Relaxed structures: YGe

Superlattices of YGe and YSn were built with (001) interfaces. Each has n planes of Ge and then n of Sn, and n was varied. Each stands free: its atoms and lattice relaxed, so the two kinds of layer share one in-plane lattice. The two pure crystals are given unstrained, in the same structure.

YGe (Cmcm), relaxed in HSE06:
{"group": "Cmcm", "cell": {"a": 4.293, "b": 10.72, "c": 3.931}, "sites": [["Ge", "4c", 0, 0.416, 0.75], ["Y", "4c", 0, 0.1388, 0.75]]}

Y2SnGe (Amm2), 1 + 1 superlattice, relaxed in PBEsol:
{"group": "Amm2", "cell": {"a": 4.062, "b": 4.364, "c": 10.98}, "sites": [["Ge", "2a", 0, 0, 0.4079], ["Sn", "2b", 0.5, 0, 0.5851], ["Y", "2a", 0, 0, 0.1419], ["Y", "2b", 0.5, 0, 0.8651]]}

Y2SnGe (Amm2), 1 + 1 superlattice, relaxed in HSE06:
{"group": "Amm2", "cell": {"a": 4.088, "b": 4.415, "c": 11.089}, "sites": [["Ge", "2a", 0, 0, 0.4082], ["Sn", "2b", 0.5, 0, 0.5848], ["Y", "2a", 0, 0, 0.1421], ["Y", "2b", 0.5, 0, 0.865]]}

Y2SnGe (C2/m), 2 + 2 superlattice, relaxed in PBEsol:
{"group": "C2/m", "cell": {"a": 10.967, "b": 4.341, "c": 8.16, "beta": 90.41}, "sites": [["Ge", "4i", 0.084, 0.5, 0.3795], ["Sn", "4i", 0.0936, 0.5, 0.8724], ["Y", "4i", 0.1307, 0, 0.1411], ["Y", "4i", 0.1423, 0, 0.6117]]}

Y2SnGe (C2/m), 2 + 2 superlattice, relaxed in HSE06:
{"group": "C2/m", "cell": {"a": 11.077, "b": 4.393, "c": 8.207, "beta": 90.36}, "sites": [["Ge", "4i", 0.0841, 0.5, 0.3793], ["Sn", "4i", 0.0928, 0.5, 0.8721], ["Y", "4i", 0.1313, 0, 0.1403], ["Y", "4i", 0.1423, 0, 0.612]]}

Y2SnGe (Amm2), 3 + 3 superlattice, relaxed in r2SCAN:
{"group": "Amm2", "cell": {"a": 12.398, "b": 4.38, "c": 11.105}, "sites": [["Ge", "2a", 0, 0, 0.5825], ["Ge", "4c", 0.1587, 0, 0.4124], ["Sn", "2b", 0.5, 0, 0.4051], ["Sn", "4c", 0.3259, 0, 0.5904], ["Y", "2a", 0, 0, 0.8609], ["Y", "2b", 0.5, 0, 0.133], ["Y", "4c", 0.1539, 0, 0.1401], ["Y", "4c", 0.3192, 0, 0.8663]]}

Y2SnGe (Amm2), 3 + 3 superlattice, relaxed in PBEsol:
{"group": "Amm2", "cell": {"a": 12.236, "b": 4.341, "c": 10.977}, "sites": [["Ge", "2a", 0, 0, 0.5814], ["Ge", "4c", 0.1585, 0, 0.4132], ["Sn", "2b", 0.5, 0, 0.4049], ["Sn", "4c", 0.3257, 0, 0.5902], ["Y", "2a", 0, 0, 0.8606], ["Y", "2b", 0.5, 0, 0.1329], ["Y", "4c", 0.1536, 0, 0.1404], ["Y", "4c", 0.3191, 0, 0.8662]]}

Y2SnGe (Amm2), 3 + 3 superlattice, relaxed in HSE06:
{"group": "Amm2", "cell": {"a": 12.308, "b": 4.391, "c": 11.088}, "sites": [["Ge", "2a", 0, 0, 0.5804], ["Ge", "4c", 0.1587, 0, 0.4137], ["Sn", "2b", 0.5, 0, 0.4056], ["Sn", "4c", 0.3257, 0, 0.5899], ["Y", "2a", 0, 0, 0.8602], ["Y", "2b", 0.5, 0, 0.1335], ["Y", "4c", 0.1537, 0, 0.1405], ["Y", "4c", 0.3194, 0, 0.866]]}

Y2SnGe (C2/m), 4 + 4 superlattice, relaxed in r2SCAN:
{"group": "C2/m", "cell": {"a": 11.101, "b": 4.385, "c": 16.511, "beta": 90.14}, "sites": [["Ge", "4i", 0.0832, 0.5, 0.5588], ["Ge", "4i", 0.0838, 0.5, 0.3226], ["Sn", "4i", 0.0925, 0.5, 0.0668], ["Sn", "4i", 0.094, 0.5, 0.803], ["Y", "4i", 0.1308, 0, 0.2022], ["Y", "4i", 0.1353, 0, 0.9344], ["Y", "4i", 0.138, 0, 0.4407], ["Y", "4i", 0.1429, 0, 0.6737]]}

Y2SnGe (C2/m), 4 + 4 superlattice, relaxed in PBEsol:
{"group": "C2/m", "cell": {"a": 10.977, "b": 4.337, "c": 16.329, "beta": 90.21}, "sites": [["Ge", "4i", 0.0831, 0.5, 0.3227], ["Ge", "4i", 0.0835, 0.5, 0.5587], ["Sn", "4i", 0.0921, 0.5, 0.067], ["Sn", "4i", 0.0942, 0.5, 0.803], ["Y", "4i", 0.1306, 0, 0.2023], ["Y", "4i", 0.1356, 0, 0.9346], ["Y", "4i", 0.1378, 0, 0.4407], ["Y", "4i", 0.1434, 0, 0.6737]]}

Y2SnGe (C2/m), 4 + 4 superlattice, relaxed in HSE06:
{"group": "C2/m", "cell": {"a": 11.085, "b": 4.388, "c": 16.429, "beta": 90.16}, "sites": [["Ge", "4i", 0.0822, 0.5, 0.5589], ["Ge", "4i", 0.0833, 0.5, 0.3227], ["Sn", "4i", 0.092, 0.5, 0.0668], ["Sn", "4i", 0.0936, 0.5, 0.8029], ["Y", "4i", 0.1312, 0, 0.2021], ["Y", "4i", 0.1359, 0, 0.9344], ["Y", "4i", 0.1382, 0, 0.4408], ["Y", "4i", 0.1431, 0, 0.6737]]}

YSn (Cmcm), relaxed in r2SCAN:
{"group": "Cmcm", "cell": {"a": 4.497, "b": 11.421, "c": 4.289}, "sites": [["Sn", "4c", 0, 0.4071, 0.75], ["Y", "4c", 0, 0.1349, 0.75]]}

YSn (Cmcm), relaxed in PBEsol:
{"group": "Cmcm", "cell": {"a": 4.451, "b": 11.28, "c": 4.236}, "sites": [["Sn", "4c", 0, 0.4073, 0.75], ["Y", "4c", 0, 0.135, 0.75]]}

YSn (Cmcm), relaxed in HSE06:
{"group": "Cmcm", "cell": {"a": 4.502, "b": 11.4, "c": 4.264}, "sites": [["Sn", "4c", 0, 0.4077, 0.75], ["Y", "4c", 0, 0.1354, 0.75]]}
